Relaxed structures: SnSi5Ge6

In SnSi5Ge6, one Ge atom in 12 (site 1 of 6) was replaced by C, P or Sb. All runs used one cell of 24 atoms, in which the atoms and the lattice relaxed.

SnSi5Ge6 (Pm), relaxed in r2SCAN (VASP):
{"group": "Pm", "cell": {"a": 6.914, "b": 3.985, "c": 9.761, "beta": 90.07}, "sites": [["Ge", "1a", 0.3328, 0, 0.6014], ["Ge", "1a", 0.6699, 0, 0.9118], ["Ge", "1a", 0.9826, 0, 0.246], ["Ge", "1b", 0.1639, 0.5, 0.9222], ["Ge", "1b", 0.5188, 0.5, 0.2366], ["Ge", "1b", 0.8329, 0.5, 0.5816], ["Si", "1a", 0.6697, 0, 0.6663], ["Si", "1a", 0.9965, 0, 0.0009], ["Si", "1b", 0.1626, 0.5, 0.6748], ["Si", "1b", 0.5038, 0.5, 0.992], ["Si", "1b", 0.8331, 0.5, 0.3319], ["Sn", "1a", 0.3336, 0, 0.3344]]}

C substituting for Ge (site 1 of 6) in SnSi5Ge6 (Pm), 1 in 12, relaxed in r2SCAN (VASP):
24
Lattice="-6.8072 -3.9038 -0.0004 6.8072 -3.9038 0.0004 0.0006 3.9038 9.6008" pbc="T T T"
Ge 3.353 -1.952 2.249
Ge 0.082 -3.955 2.255
Ge -3.546 -1.952 2.254
Ge 0.082 0.051 2.255
Si 1.121 -1.952 3.047
Si 1.128 -5.856 3.193
Sn -2.233 -3.862 3.304
Sn -2.233 -0.042 3.304
Ge -5.67 -1.952 5.589
Ge 1.074 -1.952 5.573
Ge -2.241 -3.854 5.891
Ge -2.241 -0.05 5.891
Si 2.245 -3.888 6.389
Si 2.245 -0.016 6.389
Si -1.105 1.952 6.492
Si -1.098 -1.952 6.837
C -1.103 -1.952 8.827
Ge -4.576 0.001 8.757
Ge 2.232 -0.001 8.757
Ge -1.112 1.952 8.86
Si -3.142 -1.952 9.439
Si -0.126 -3.652 9.482
Si 3.385 -1.952 9.495
Si -0.126 -0.252 9.482

C substituting for Ge (site 1 of 6) in SnSi5Ge6 (Pm), 1 in 12, relaxed in PBE (GPAW):
24
Lattice="-6.8855 -3.9508 0.0008 6.8855 -3.9508 -0.0008 -0.0011 3.9508 9.7077" pbc="T T T"
Ge 0.078 -4.004 2.279
Ge -3.587 -1.975 2.279
Ge 3.403 -1.975 2.276
Ge 0.078 0.053 2.279
Si 1.136 -1.975 3.072
Si 1.138 -5.926 3.228
Sn -2.259 -3.903 3.345
Sn -2.259 -0.048 3.345
Ge 1.083 -1.975 5.631
Ge -5.736 -1.975 5.653
Ge -2.267 -3.899 5.962
Ge -2.267 -0.052 5.962
Si 2.268 -3.933 6.459
Si 2.268 -0.018 6.459
Si -1.118 1.975 6.565
Si -1.111 -1.975 6.925
C -1.119 -1.975 8.927
Ge -4.631 0.002 8.856
Ge 2.255 -0.002 8.856
Ge -1.125 1.975 8.96
Si -3.164 -1.975 9.539
Si -0.137 -3.684 9.582
Si 3.423 -1.975 9.596
Si -0.137 -0.267 9.582

P substituting for Ge (site 1 of 6) in SnSi5Ge6 (Pm), 1 in 12, relaxed in r2SCAN (VASP):
24
Lattice="-6.9108 -3.9825 0.0157 6.9108 -3.9825 -0.0157 -0.0222 3.9825 9.6781" pbc="T T T"
Ge -3.594 -1.991 2.303
Ge 3.349 -1.991 2.302
Ge 0.104 -4.004 2.353
Ge 0.104 0.021 2.353
Si 1.148 -5.974 3.204
Si 1.139 -1.991 3.151
Sn -2.299 -3.963 3.266
Sn -2.299 -0.02 3.266
Ge -5.772 -1.991 5.644
Ge 1.133 -1.991 5.624
Ge -2.311 -3.979 5.877
Ge -2.311 -0.003 5.877
Si 2.265 -3.982 6.429
Si 2.265 -0.001 6.429
Si -1.132 1.991 6.537
Si -1.132 -1.991 6.602
Ge -4.65 0.017 8.824
Ge 2.261 -0.017 8.809
P -1.149 -1.991 8.936
Ge -1.17 1.991 8.932
Si -0.008 -3.952 9.646
Si -3.492 -1.991 9.599
Si 3.403 -1.991 9.592
Si -0.008 -0.03 9.646

P substituting for Ge (site 1 of 6) in SnSi5Ge6 (Pm), 1 in 12, relaxed in PBE (GPAW):
24
Lattice="-7.0028 -4.0318 0.0183 7.0028 -4.0318 -0.0183 -0.0259 4.0318 9.8002" pbc="T T T"
Ge -3.641 -2.016 2.334
Ge 3.396 -2.016 2.334
Ge 0.102 -4.055 2.384
Ge 0.102 0.023 2.384
Si 1.164 -6.048 3.244
Si 1.154 -2.016 3.188
Sn -2.331 -4.011 3.31
Sn -2.331 -0.021 3.31
Ge -5.85 -2.016 5.718
Ge 1.146 -2.016 5.694
Ge -2.344 -4.029 5.952
Ge -2.344 -0.002 5.952
Si 2.294 -4.03 6.508
Si 2.294 -0.002 6.508
Si -1.149 2.016 6.619
Si -1.148 -2.016 6.692
Ge -4.716 0.018 8.936
Ge 2.286 -0.018 8.918
P -1.169 -2.016 9.046
Ge -1.19 2.016 9.045
Si -3.539 -2.016 9.723
Si 3.444 -2.016 9.708
Si -0.012 -3.995 9.767
Si -0.012 -0.037 9.767

Sb substituting for Ge (site 1 of 6) in SnSi5Ge6 (Pm), 1 in 12, relaxed in r2SCAN (VASP):
24
Lattice="-6.9992 -4.0245 -0.0006 6.9992 -4.0245 0.0006 0.0009 4.0245 9.7588" pbc="T T T"
Si 0.11 -3.891 0.049
Si 0.11 -0.134 0.049
Ge -3.631 -2.012 2.31
Ge 3.348 -2.012 2.341
Ge 0.135 -4.016 2.437
Ge 0.135 -0.009 2.437
Sn -2.333 -4.025 3.238
Sn 4.666 -4.024 3.238
Si -5.818 -2.012 3.232
Si 1.173 -2.012 3.27
Ge -5.831 -2.012 5.679
Ge 1.193 -2.012 5.699
Ge -2.343 -4.048 5.859
Ge -2.343 0.023 5.859
Si -1.147 -2.012 6.447
Si 2.312 -4.032 6.485
Si 2.312 0.007 6.485
Si -1.132 2.012 6.57
Ge -4.682 0.02 8.878
Ge 2.318 -0.02 8.878
Sb -1.156 -2.012 9.041
Ge -1.164 2.012 8.988
Si 3.475 -2.012 9.676
Si 3.306 2.012 9.72

Sb substituting for Ge (site 1 of 6) in SnSi5Ge6 (Pm), 1 in 12, relaxed in PBE (GPAW):
24
Lattice="-7.1009 -4.0704 0.003 7.1009 -4.0704 -0.003 -0.0042 4.0704 9.91" pbc="T T T"
Si 0.11 -3.941 0.049
Si 0.11 -0.13 0.049
Ge -3.684 -2.035 2.346
Ge 3.399 -2.035 2.377
Ge 0.128 -4.062 2.472
Ge 0.128 -0.008 2.472
Sn -2.369 -4.069 3.293
Sn 4.731 -4.072 3.29
Si -5.903 -2.035 3.287
Si 1.189 -2.035 3.318
Ge -5.918 -2.035 5.771
Ge 1.205 -2.035 5.785
Ge -2.38 -4.093 5.95
Ge -2.38 0.023 5.95
Si 2.345 -4.078 6.588
Si -1.164 -2.035 6.558
Si 2.345 0.008 6.588
Si -1.148 2.035 6.67
Ge -4.756 0.02 9.017
Ge 2.345 -0.02 9.014
Ge -1.187 2.035 9.12
Sb -1.181 -2.035 9.176
Si 3.523 -2.035 9.825
Si 3.356 2.035 9.87
